Computed properties of CdZn4S4Se (Imm2)

CdZn4S4Se was modelled from MgZn4S4Se (Imm2; itself made from Zn5S4Se by substitution) by replacing Mg by Cd.

Method
The geometry is from r2SCAN (our DFT code, 500 eV cutoff) under symmetry constraints. Single-point runs followed with the hybrid HSE06 (our DFT code).

Computing times, on virtual CPUs of a shared AMD EPYC server
Method | k-points | One run
r2SCAN (our DFT code) | 7×7×7 | 2.7 min on 1 CPU
r2SCAN+rVV10 (our DFT code) | 7×7×7 | 2.2 min on 6 CPUs
HSE06 (our DFT code) | 4×4×4 | 1.7 min on 2 CPUs
HISS+SOC (our DFT code) | 4×4×4 | 6.1 min on 8 CPUs
One run is the wall time to compute the 10-atom cell from scratch, at fixed geometry with those k-points, plus any analysis of its bands, orbitals and charges, which differs between methods.

The formation energy's elemental references include the S8 molecule. For the thermal conductivity, force constants were fitted to randomly displaced supercells, with k-meshes of their own, for the phonons' Boltzmann equation with three-phonon, four-phonon and isotope scattering. The crystal is perfect, ordered and at its 0 K volume, and conduction and scattering by electrons are left out. With r2SCAN or PBEsol, half of about 90 measured crystals came within a fifth and nine in ten within a factor of 2, not counting the softest and most anharmonic, for which no value is given. A random alloy can conduct several times less than an ordered one, and tens of times less if its masses differ widely. A learned potential lacks long-range dipole forces, and is typically 10 to 25% from DFT.

Structure
The crystal is orthorhombic, Imm2 (No. 44), with a = 3.905 Å, b = 3.905 Å, c = 27.882 Å. Its sites are Cd 2a (0, 0, 0.9022); S 2b (1/2, 0, 0.3448), 2b (0, 1/2, 0.4595), 2b (0, 1/2, 0.0530), 2b (1/2, 0, 0.1468); Zn 2a (0, 0, 0.6937), 2a (0, 0, 0.2981), 2a (0, 0, 0.5061), 2a (0, 0, 0.0998); Se 2b (0, 1/2, 0.2459).

Stability
At 0 K, r2SCAN finds no imaginary vibration at the zone centre.

Properties
Method | Band gap (eV) | Formation energy (eV/atom) | Volume per atom (Å³) | Mean lattice thermal conductivity at 300 K (W/(m K))
r2SCAN | 2.05 | −0.920 | 21.26 | 11.4
HSE06 | 2.66 | n/a | n/a | n/a

In r2SCAN the gap is direct; the valence edge is mainly S p and Se p; the conduction edge is mainly Zn s and S s. optPBE-vdW typically makes a semiconductor's gap 1.0 eV too narrow. OptPBE-vdW in the program VASP disagrees on the band gap, giving 1.38 eV.